Monoclinic In8N2AsP3Sb2 from first principles

In8N2AsP3Sb2 was modelled from Ga4NAs2Sb (I-42m; itself made from GaAs by substitution) by replacing 75% of the As by P in an ordered pattern, then replacing Ga by In.

Method
The geometry is from r2SCAN (VASP, 520 eV cutoff) under symmetry constraints. Single-point runs followed with the hybrid HSE06 (VASP). Values from PBEsol (VASP) follow a separate relaxation.

Computing times, on virtual CPUs of a shared Intel Xeon server
Method | k-points | One run
r2SCAN (VASP) | 4×4×3 | 3.4 min on 8 CPUs
PBEsol (VASP) | 4×4×3 | 2.9 min on 4 CPUs
SCAN (VASP) | 4×4×3 | 9.5 min on 4 CPUs
LMBJ (VASP) | 4×4×3 | 28 min on 4 CPUs
r2SCANh (VASP) | 2×2×2 | 4.7 min on 16 CPUs
HSE06 (VASP) | 2×2×2 | 4.7 min on 16 CPUs
One run is the wall time to compute the 16-atom cell from scratch, at fixed geometry with those k-points, plus any analysis of its bands, orbitals and charges, which differs between methods.

Spin-orbit coupling is left out of the properties listed below, though the crystal holds Sb. The formation energy's elemental references include orthorhombic P. Optical values are for the mean permittivity over polarisations, from direct transitions, broadened by 0.1 eV or more, and lack excitons, local fields and phonons. They have a k-mesh of their own (6×6×4), which can leave them a few per cent off. In tests on known crystals, the index and extinction at 193 nm were typically 0.1 off, and at times 0.6.

Structure
Monoclinic, C2 (No. 5), with a = 8.344 Å, b = 11.448 Å, c = 8.347 Å, β = 90.0°
N 4c (0.250, 1/4, 0.747)
In 4c (0.250, 0.3714, 0.541), 4c (0.245, 0.8679, 0.045), 4c (0.043, 0.6312, 0.256), 4c (0.043, 0.1294, 0.750)
P 2b (0, 0.4995, 1/2), 2a (0, 0.0004, 0), 2b (0, 0.0002, 1/2)
As 2a (0, 0.4998, 0)
Sb 4c (0.250, 0.2500, 0.250)

Properties
Property | r2SCAN | HSE06 | PBEsol
Band gap (eV) | 0.00 | 0.33 | 0.00
Formation energy (eV/atom) | −0.185 | n/a | −0.046
Volume per atom (Å³) | 24.92 | n/a | 24.57
Reflectance at 589 nm (%) | 37.9 | n/a | 36.4
Refractive index at 589 nm | 3.45 | n/a | 3.46
Extinction coefficient at 193 nm | 2.51 | n/a | 2.30

It has no band gap in r2SCAN.

Stability
At 0 K, the machine-learned potential SevenNet-0 finds no imaginary vibration at the zone centre.